Relaxed structures: InP

In InP, one In atom in 24 was replaced by Ti, Ag or Sb. All runs used one cell of 48 atoms, in which the atoms and the lattice relaxed.

InP (P63mc), relaxed in optPBE-vdW (VASP):
{"group": "P6_3mc", "cell": {"a": 4.22, "c": 6.939}, "sites": [["In", "2b", "1/3", "2/3", 0.5001], ["P", "2b", "1/3", "2/3", 0.1258]]}

Ti substituting for In in InP (P63mc), 1 in 24, spin-polarized, relaxed in r2SCAN (our DFT code):
{"group": "R3", "cell": {"a": 14.418, "c": 20.504}, "sites": [["In", "3a", 0, 0, 0.1667], ["In", "3a", 0, 0, 0.4998], ["In", "9b", 0, 0.6664, 0.0001], ["In", "9b", 0, 0.1664, 0.9991], ["In", "9b", 0.0012, 0.5005, 0.4998], ["In", "9b", 0.1656, 0.0001, 0.6674], ["In", "9b", 0.1664, 0.4997, 0], ["In", "9b", 0.1665, 0.3334, 0.1667], ["In", "9b", 0.1672, 0.3346, 0.5005], ["P", "3a", 0, 0, 0.0421], ["P", "3a", 0, 0, 0.375], ["P", "3a", 0, 0, 0.7138], ["P", "9b", 0, 0.6669, 0.2086], ["P", "9b", 0.0002, 0.1604, 0.8736], ["P", "9b", 0.0003, 0.5001, 0.7084], ["P", "9b", 0.0005, 0.1669, 0.5423], ["P", "9b", 0.1664, 0.4992, 0.8752], ["P", "9b", 0.1665, 0.3334, 0.3755], ["P", "9b", 0.1666, 0.3335, 0.7081], ["Ti", "3a", 0, 0, 0.834]]}

Ti substituting for In in InP (P63mc), 1 in 24, spin-polarized, relaxed in PBEsol (our DFT code):
{"group": "R3", "cell": {"a": 14.352, "c": 20.418}, "sites": [["In", "3a", 0, 0, 0.1668], ["In", "3a", 0, 0, 0.4996], ["In", "9b", 0.0002, 0.6664, 0.0001], ["In", "9b", 0.0002, 0.1662, 0.999], ["In", "9b", 0.0013, 0.5007, 0.4995], ["In", "9b", 0.1659, 0.0003, 0.6677], ["In", "9b", 0.1664, 0.3334, 0.1666], ["In", "9b", 0.1665, 0.4997, 0], ["In", "9b", 0.1671, 0.8325, 0.5005], ["P", "3a", 0, 0, 0.0422], ["P", "3a", 0, 0, 0.375], ["P", "3a", 0, 0, 0.7149], ["P", "9b", 0.0001, 0.4999, 0.0424], ["P", "9b", 0.0001, 0.6671, 0.2086], ["P", "9b", 0.0003, 0.159, 0.8732], ["P", "9b", 0.0004, 0.5, 0.7083], ["P", "9b", 0.0005, 0.167, 0.5426], ["P", "9b", 0.1664, 0.4989, 0.8752], ["P", "9b", 0.1667, 0.3336, 0.7079], ["Ti", "3a", 0, 0, 0.8338]]}

Ti substituting for In in InP (P63mc), 1 in 24, spin-polarized, relaxed in optPBE-vdW (VASP):
{"group": "R3", "cell": {"a": 14.602, "c": 20.808}, "sites": [["In", "3a", 0, 0, 0.1668], ["In", "3a", 0, 0, 0.4995], ["In", "9b", 0.0002, 0.6663, 0.0001], ["In", "9b", 0.0002, 0.166, 0.9989], ["In", "9b", 0.0014, 0.5009, 0.4994], ["In", "9b", 0.1658, 0.0002, 0.6677], ["In", "9b", 0.1663, 0.3333, 0.1666], ["In", "9b", 0.1664, 0.4996, 0], ["In", "9b", 0.1671, 0.8323, 0.5005], ["P", "3a", 0, 0, 0.0424], ["P", "3a", 0, 0, 0.375], ["P", "3a", 0, 0, 0.7154], ["P", "9b", 0.0001, 0.4999, 0.0424], ["P", "9b", 0.0002, 0.6672, 0.2087], ["P", "9b", 0.0002, 0.1584, 0.8731], ["P", "9b", 0.0004, 0.5001, 0.7083], ["P", "9b", 0.0006, 0.1671, 0.5426], ["P", "9b", 0.1663, 0.4988, 0.8753], ["P", "9b", 0.1667, 0.3337, 0.7079], ["Ti", "3a", 0, 0, 0.8337]]}

Ti substituting for In in InP (P63mc), 1 in 24, spin-polarized, relaxed in r2SCAN+rVV10 (our DFT code):
{"group": "R3", "cell": {"a": 14.363, "c": 20.438}, "sites": [["In", "3a", 0, 0, 0.1664], ["In", "3a", 0, 0, 0.8333], ["In", "9b", 0, 0.6664, 0.6667], ["In", "9b", 0, 0.1664, 0.6657], ["In", "9b", 0.0012, 0.5004, 0.1664], ["In", "9b", 0.1656, 0.0002, 0.334], ["In", "9b", 0.1664, 0.4997, 0.6666], ["In", "9b", 0.1665, 0.3334, 0.8333], ["In", "9b", 0.1672, 0.3346, 0.1672], ["P", "3a", 0, 0, 0.0417], ["P", "3a", 0, 0, 0.3806], ["P", "3a", 0, 0, 0.7088], ["P", "9b", 0, 0.6669, 0.8752], ["P", "9b", 0.0002, 0.1604, 0.5403], ["P", "9b", 0.0003, 0.5001, 0.3751], ["P", "9b", 0.0004, 0.1669, 0.209], ["P", "9b", 0.1664, 0.4992, 0.5419], ["P", "9b", 0.1665, 0.3334, 0.0422], ["P", "9b", 0.1665, 0.3335, 0.3748], ["Ti", "3a", 0, 0, 0.5007]]}

Ag substituting for In in InP (P63mc), 1 in 24, relaxed in r2SCAN (our DFT code):
{"group": "R3", "cell": {"a": 14.408, "c": 20.511}, "sites": [["Ag", "3a", 0, 0, 0.8324], ["In", "3a", 0, 0, 0.1662], ["In", "3a", 0, 0, 0.4997], ["In", "9b", 0.0001, 0.6673, 0.667], ["In", "9b", 0.0001, 0.1672, 0.3335], ["In", "9b", 0.0002, 0.1641, 0.6668], ["In", "9b", 0.0026, 0.5, 0.5006], ["In", "9b", 0.1664, 0.8329, 0.1669], ["In", "9b", 0.1664, 0.4998, 0.665], ["In", "9b", 0.1674, 0.3368, 0.5006], ["P", "3a", 0, 0, 0.0417], ["P", "3a", 0, 0, 0.375], ["P", "3a", 0, 0, 0.7118], ["P", "9b", 0.0001, 0.6673, 0.8753], ["P", "9b", 0.0002, 0.1614, 0.8744], ["P", "9b", 0.0003, 0.5004, 0.7087], ["P", "9b", 0.0004, 0.4995, 0.3754], ["P", "9b", 0.0006, 0.1673, 0.5418], ["P", "9b", 0.1666, 0.4997, 0.8753], ["P", "9b", 0.1667, 0.3342, 0.3755]]}

Ag substituting for In in InP (P63mc), 1 in 24, relaxed in PBEsol (our DFT code):
{"group": "R3", "cell": {"a": 14.334, "c": 20.391}, "sites": [["Ag", "3a", 0, 0, 0.4992], ["In", "3a", 0, 0, 0.1663], ["In", "3a", 0, 0, 0.8328], ["In", "9b", 0.0001, 0.6674, 0.3337], ["In", "9b", 0.0002, 0.1637, 0.3334], ["In", "9b", 0.0002, 0.1673, 0.0002], ["In", "9b", 0.0028, 0.4997, 0.1674], ["In", "9b", 0.1663, 0.8328, 0.8336], ["In", "9b", 0.1664, 0.4997, 0.3314], ["In", "9b", 0.1672, 0.337, 0.1675], ["P", "3a", 0, 0, 0.0416], ["P", "3a", 0, 0, 0.3796], ["P", "3a", 0, 0, 0.7082], ["P", "9b", 0.0002, 0.6676, 0.542], ["P", "9b", 0.0002, 0.16, 0.5406], ["P", "9b", 0.0004, 0.5004, 0.3753], ["P", "9b", 0.0004, 0.4994, 0.042], ["P", "9b", 0.0007, 0.1673, 0.2085], ["P", "9b", 0.1665, 0.4997, 0.5419], ["P", "9b", 0.1667, 0.3343, 0.0423]]}

Ag substituting for In in InP (P63mc), 1 in 24, relaxed in optPBE-vdW (VASP):
{"group": "R3", "cell": {"a": 14.587, "c": 20.797}, "sites": [["Ag", "3a", 0, 0, 0.4991], ["In", "3a", 0, 0, 0.1662], ["In", "3a", 0, 0, 0.8327], ["In", "9b", 0.0001, 0.6674, 0.3337], ["In", "9b", 0.0002, 0.1638, 0.3332], ["In", "9b", 0.0002, 0.1673, 0.0001], ["In", "9b", 0.0026, 0.4997, 0.1673], ["In", "9b", 0.1662, 0.8327, 0.8335], ["In", "9b", 0.1662, 0.4995, 0.3316], ["In", "9b", 0.1673, 0.3368, 0.1673], ["P", "3a", 0, 0, 0.0416], ["P", "3a", 0, 0, 0.3788], ["P", "3a", 0, 0, 0.7083], ["P", "9b", 0.0001, 0.1612, 0.5412], ["P", "9b", 0.0002, 0.6675, 0.5421], ["P", "9b", 0.0003, 0.5004, 0.3754], ["P", "9b", 0.0005, 0.1672, 0.2084], ["P", "9b", 0.0006, 0.4996, 0.0422], ["P", "9b", 0.1665, 0.4999, 0.542], ["P", "9b", 0.1667, 0.3343, 0.0423]]}

Ag substituting for In in InP (P63mc), 1 in 24, relaxed in r2SCAN+rVV10 (our DFT code):
{"group": "R3", "cell": {"a": 14.349, "c": 20.45}, "sites": [["Ag", "3a", 0, 0, 0.8321], ["In", "3a", 0, 0, 0.1662], ["In", "3a", 0, 0, 0.4996], ["In", "9b", 0.0001, 0.6674, 0.667], ["In", "9b", 0.0002, 0.1673, 0.3335], ["In", "9b", 0.0003, 0.164, 0.6666], ["In", "9b", 0.0028, 0.5, 0.5006], ["In", "9b", 0.1664, 0.8329, 0.1668], ["In", "9b", 0.1664, 0.4997, 0.665], ["In", "9b", 0.1675, 0.3371, 0.5006], ["P", "3a", 0, 0, 0.0419], ["P", "3a", 0, 0, 0.375], ["P", "3a", 0, 0, 0.7119], ["P", "9b", 0.0001, 0.6674, 0.8754], ["P", "9b", 0.0002, 0.161, 0.8745], ["P", "9b", 0.0004, 0.5004, 0.7087], ["P", "9b", 0.0004, 0.4995, 0.3755], ["P", "9b", 0.0008, 0.1675, 0.5418], ["P", "9b", 0.1666, 0.4996, 0.8754], ["P", "9b", 0.1667, 0.3343, 0.3756]]}

Ag substituting for In in InP (P63mc), 1 in 24, relaxed in HSE06 (our DFT code):
{"group": "R3", "cell": {"a": 14.379, "c": 20.553}, "sites": [["Ag", "3a", 0, 0, 0.4978], ["In", "3a", 0, 0, 0.166], ["In", "3a", 0, 0, 0.8333], ["In", "9b", 0.0001, 0.5003, 0.4999], ["In", "9b", 0.0003, 0.1676, 0.0002], ["In", "9b", 0.0003, 0.6676, 0.3336], ["In", "9b", 0.0004, 0.1637, 0.3323], ["In", "9b", 0.0036, 0.5008, 0.1673], ["In", "9b", 0.1664, 0.4992, 0.3324], ["In", "9b", 0.1681, 0.3376, 0.1666], ["P", "3a", 0, 0, 0.0415], ["P", "3a", 0, 0, 0.3775], ["P", "3a", 0, 0, 0.7092], ["P", "9b", 0.0003, 0.5005, 0.3755], ["P", "9b", 0.0005, 0.6667, 0.2089], ["P", "9b", 0.0011, 0.1681, 0.2078], ["P", "9b", 0.0012, 0.5, 0.0426], ["P", "9b", 0.1613, 0.0001, 0.5426], ["P", "9b", 0.1664, 0.4991, 0.5423], ["P", "9b", 0.167, 0.3348, 0.0419]]}

Sb substituting for In in InP (P63mc), 1 in 24, relaxed in r2SCAN (our DFT code):
{"group": "R3", "cell": {"a": 14.487, "c": 20.598}, "sites": [["In", "3a", 0, 0, 0.1659], ["In", "3a", 0, 0, 0.5003], ["In", "9b", 0.0001, 0.1681, 0.6652], ["In", "9b", 0.0002, 0.6671, 0.6667], ["In", "9b", 0.0002, 0.5005, 0.8334], ["In", "9b", 0.0024, 0.5013, 0.1659], ["In", "9b", 0.1649, 0.4981, 0.6686], ["In", "9b", 0.1663, 0, 0.3332], ["In", "9b", 0.1678, 0.8319, 0.834], ["P", "3a", 0, 0, 0.0409], ["P", "3a", 0, 0, 0.3753], ["P", "3a", 0, 0, 0.7023], ["P", "9b", 0.0005, 0.6671, 0.542], ["P", "9b", 0.001, 0.5009, 0.3761], ["P", "9b", 0.0013, 0.1662, 0.2084], ["P", "9b", 0.1576, 0.4906, 0.5447], ["P", "9b", 0.1664, 0.8322, 0.0421], ["P", "9b", 0.1665, 0.3334, 0.3747], ["P", "9b", 0.1669, 0.001, 0.5409], ["Sb", "3a", 0, 0, 0.8344]]}

Sb substituting for In in InP (P63mc), 1 in 24, relaxed in PBEsol (our DFT code):
{"group": "R3", "cell": {"a": 14.412, "c": 20.499}, "sites": [["In", "3a", 0, 0, 0.1669], ["In", "3a", 0, 0, 0.8326], ["In", "9b", 0.0001, 0.1681, 0.3318], ["In", "9b", 0.0002, 0.6671, 0.3334], ["In", "9b", 0.0002, 0.5004, 0.5], ["In", "9b", 0.0022, 0.5014, 0.8325], ["In", "9b", 0.1649, 0.4981, 0.3354], ["In", "9b", 0.1663, 0.0001, 0.9998], ["In", "9b", 0.1675, 0.8319, 0.5006], ["P", "3a", 0, 0, 0.042], ["P", "3a", 0, 0, 0.3692], ["P", "3a", 0, 0, 0.7077], ["P", "9b", 0, 0.6663, 0.8754], ["P", "9b", 0.0011, 0.5009, 0.0427], ["P", "9b", 0.0011, 0.1662, 0.8751], ["P", "9b", 0.1584, 0.4913, 0.2114], ["P", "9b", 0.1664, 0.8322, 0.7088], ["P", "9b", 0.1665, 0.3334, 0.0413], ["P", "9b", 0.1669, 0.0009, 0.2076], ["Sb", "3a", 0, 0, 0.501]]}

Sb substituting for In in InP (P63mc), 1 in 24, relaxed in optPBE-vdW (VASP):
{"group": "R3", "cell": {"a": 14.66, "c": 20.923}, "sites": [["In", "3a", 0, 0, 0.1664], ["In", "3a", 0, 0, 0.5], ["In", "9b", 0.0001, 0.1664, 0.3332], ["In", "9b", 0.0001, 0.168, 0.6645], ["In", "9b", 0.0002, 0.6662, 0.3333], ["In", "9b", 0.0003, 0.5007, 0.8332], ["In", "9b", 0.0016, 0.501, 0.1656], ["In", "9b", 0.1652, 0.4983, 0.6691], ["In", "9b", 0.1673, 0.8323, 0.8341], ["P", "3a", 0, 0, 0.0418], ["P", "3a", 0, 0, 0.3753], ["P", "3a", 0, 0, 0.7015], ["P", "9b", 0.0005, 0.6671, 0.5422], ["P", "9b", 0.0009, 0.1664, 0.2087], ["P", "9b", 0.0014, 0.5009, 0.3763], ["P", "9b", 0.1595, 0.4924, 0.5452], ["P", "9b", 0.1663, 0.8321, 0.0422], ["P", "9b", 0.1667, 0.3338, 0.3746], ["P", "9b", 0.1669, 0.4996, 0.2072], ["Sb", "3a", 0, 0, 0.8336]]}

Sb substituting for In in InP (P63mc), 1 in 24, relaxed in r2SCAN+rVV10 (our DFT code):
{"group": "R3", "cell": {"a": 14.434, "c": 20.523}, "sites": [["In", "3a", 0, 0, 0.1669], ["In", "3a", 0, 0, 0.8323], ["In", "9b", 0.0001, 0.667, 0.3334], ["In", "9b", 0.0001, 0.5004, 0.5], ["In", "9b", 0.0002, 0.1681, 0.3321], ["In", "9b", 0.0026, 0.5015, 0.8325], ["In", "9b", 0.1648, 0.498, 0.3352], ["In", "9b", 0.1663, 0.0001, 0.9998], ["In", "9b", 0.1677, 0.8317, 0.5006], ["P", "3a", 0, 0, 0.042], ["P", "3a", 0, 0, 0.3695], ["P", "3a", 0, 0, 0.7074], ["P", "9b", 0, 0.4998, 0.708], ["P", "9b", 0.0004, 0.6671, 0.2087], ["P", "9b", 0.001, 0.5009, 0.0427], ["P", "9b", 0.0013, 0.1661, 0.8751], ["P", "9b", 0.1573, 0.4903, 0.2113], ["P", "9b", 0.1665, 0.8322, 0.7088], ["P", "9b", 0.1668, 0.0011, 0.2077], ["Sb", "3a", 0, 0, 0.5014]]}

Sb substituting for In in InP (P63mc), 1 in 24, relaxed in HSE06 (our DFT code):
{"group": "R3", "cell": {"a": 14.506, "c": 20.472}, "sites": [["In", "3a", 0, 0, 0.1645], ["In", "3a", 0, 0, 0.5009], ["In", "9b", 0.0003, 0.6667, 0.0001], ["In", "9b", 0.0003, 0.1691, 0.0004], ["In", "9b", 0.0047, 0.5023, 0.1666], ["In", "9b", 0.1655, 0.4987, 0.3341], ["In", "9b", 0.1659, 0.0001, 0.3331], ["In", "9b", 0.1665, 0.833, 0.1671], ["In", "9b", 0.1687, 0.8309, 0.8335], ["P", "3a", 0, 0, 0.0387], ["P", "3a", 0, 0, 0.3755], ["P", "3a", 0, 0, 0.7068], ["P", "9b", 0, 0.5006, 0.3753], ["P", "9b", 0.0003, 0.6668, 0.5416], ["P", "9b", 0.001, 0.5005, 0.0415], ["P", "9b", 0.002, 0.1656, 0.2078], ["P", "9b", 0.1545, 0.4878, 0.5427], ["P", "9b", 0.1663, 0.0019, 0.5423], ["P", "9b", 0.167, 0.8326, 0.0418], ["Sb", "3a", 0, 0, 0.8372]]}
